Relaxed structures: BaCa2F6

Films of BaCa2F6 with (010) faces were cut to different thicknesses. Each has the bulk's composition, and bare surfaces. The in-plane lattice was held at the bulk's, and all atoms relaxed.

The (010) surface of BaCa2F6 (Immm), 5.8 Å film, relaxed in PBE (Quantum ESPRESSO):
18
Lattice="12.0931 0 0 0 4.1063 0 0 0 18.6536" pbc="T T F"
F 4.345 0 6.855
F 7.748 0 6.855
F 0 2.053 7.037
Ba 6.047 2.053 7.185
Ca 1.804 2.053 8.33
Ca 10.289 2.053 8.33
F 6.047 0 9.035
F 2.079 0 9.216
F 10.014 0 9.216
F 3.968 2.053 9.438
F 8.125 2.053 9.438
F 0 2.053 9.619
Ca 4.243 0 10.324
Ca 7.851 0 10.324
Ba 0 0 11.468
F 6.047 0 11.617
F 1.702 2.053 11.799
F 10.391 2.053 11.799

The (010) surface of BaCa2F6 (Immm), 8.7 Å film, relaxed in PBE (Quantum ESPRESSO):
27
Lattice="12.0931 0 0 0 4.1063 0 0 0 21.5675" pbc="T T F"
F 0 2.053 6.792
F 4.299 0 7.042
F 7.794 0 7.042
Ba 6.047 2.053 7.623
Ca 1.952 2.053 7.976
Ca 10.141 2.053 7.976
F 1.958 0 8.977
F 10.135 0 8.977
F 0 2.053 9.306
F 3.814 2.053 9.44
F 8.279 2.053 9.44
F 6.047 0 9.493
Ba 0 0 10.784
Ca 4.147 0 10.784
Ca 7.946 0 10.784
F 6.047 0 12.074
F 3.814 2.053 12.128
F 8.279 2.053 12.128
F 0 2.053 12.261
F 1.958 0 12.59
F 10.135 0 12.59
Ca 1.952 2.053 13.592
Ca 10.141 2.053 13.592
Ba 6.047 2.053 13.945
F 4.299 0 14.525
F 7.794 0 14.525
F 0 2.053 14.776

The (010) surface of BaCa2F6 (Immm), 11.7 Å film, relaxed in PBE (Quantum ESPRESSO):
36
Lattice="12.0931 0 0 0 4.1063 0 0 0 24.4813" pbc="T T F"
F 0 2.053 6.838
F 4.286 0 7.063
F 7.807 0 7.063
Ba 6.047 2.053 7.617
Ca 1.917 2.053 8.027
Ca 10.176 2.053 8.027
F 1.963 0 9.013
F 10.131 0 9.013
F 6.047 0 9.444
F 0 2.053 9.396
F 3.792 2.053 9.458
F 8.301 2.053 9.458
Ca 4.026 0 10.677
Ca 8.067 0 10.677
Ba 0 0 10.928
F 6.047 0 11.968
F 3.874 2.053 12.204
F 8.219 2.053 12.204
F 2.172 0 12.277
F 9.921 0 12.277
F 0 2.053 12.513
Ba 6.047 2.053 13.554
Ca 2.02 2.053 13.805
Ca 10.073 2.053 13.805
F 2.254 0 15.023
F 9.839 0 15.023
F 0 2.053 15.038
F 6.047 0 15.085
F 4.084 2.053 15.469
F 8.009 2.053 15.469
Ca 4.129 0 16.455
Ca 7.964 0 16.455
Ba 0 0 16.865
F 1.761 2.053 17.419
F 10.332 2.053 17.419
F 6.047 0 17.643
